Monoclinic Ru2SbAsS2 from first principles

Ru2SbAsS2 was derived from RuAsSe (P21) by replacing Se by S, then replacing 50% of the As by Sb in an ordered pattern.

How was it computed?
HSE06: hybrid DFT (VASP), gave the structure
G0W0@PBE: many-body GW (VASP), at the HSE06 geometry

Computing times, on virtual CPUs of a shared Intel Xeon server
Method | k-points | One run
HSE06 (VASP) | 3×3×3 | 16 min on 16 CPUs
r2SCAN (VASP) | 5×5×5 | 3.4 min on 2 CPUs
mBJ (VASP) | 5×5×5 | 23 min on 2 CPUs
LC-ωPBE (VASP) | 3×3×3 | 15 min on 16 CPUs
G0W0@PBE (VASP) | 2×2×2 | 22 min on 6 CPUs
evGW@r2SCAN (VASP) | 2×2×2 | 25 min on 16 CPUs
One run is the wall time to compute the 12-atom cell from scratch, at fixed geometry with those k-points, plus any analysis of its bands, orbitals and charges, which differs between methods. Semilocal runs correct the energies, forces and stresses of HSE06 (VASP) for a coarse k-mesh, and a single run's time leaves them out.

The G0W0@PBE k-mesh misses a band edge, which was reached by a step of 0.22 eV along the r2SCAN bands. Spin-orbit coupling is left out of the properties listed below, though the crystal holds Sb. The formation energy's elemental references include the S8 molecule. The HSE06 k-mesh is coarse, which can put its gap about 0.05 eV off.

Where are the atoms?
{"space_group": "P21 (No. 4)", "abc_angstrom": [6.041, 6.032, 6.091], "angles": [90, 112.54, 90], "sites": [["As", "2a", 0.1561, 0.6347, 0.0716], ["Sb", "2a", 0.3478, 0.1323, 0.381], ["S", "2a", 0.1545, 0.8714, 0.5684], ["S", "2a", 0.3426, 0.3871, 0.8812], ["Ru", "2a", 0.2057, 0.5094, 0.4636], ["Ru", "2a", 0.7711, 0.496, 0.0538]]}

What does the calculation predict?
Band gap (eV): HSE06 gives 1.77, G0W0@PBE gives 1.42
Formation energy (eV/atom): HSE06 gives −0.642
Volume per atom (Å³): HSE06 gives 17.08

evGW@r2SCAN tends to overestimate gaps. The self-consistent evGW@r2SCAN in the program VASP gives a band gap of 1.61 eV. LC-ωPBE typically makes a semiconductor's gap 4.5 eV too wide. The hybrid LC-ωPBE in the program VASP disagrees on the band gap, giving 6.36 eV. PBEsol in the program VASP disagrees on the band gap, giving 0.85 eV.

What is known of its stability?
At 0 K, the machine-learned potential PET-OMAD-S finds no imaginary vibration at the zone centre. Its HSE06 energy of mixing from RuAsS and RuSbS in the P21 structure is +11 meV/atom.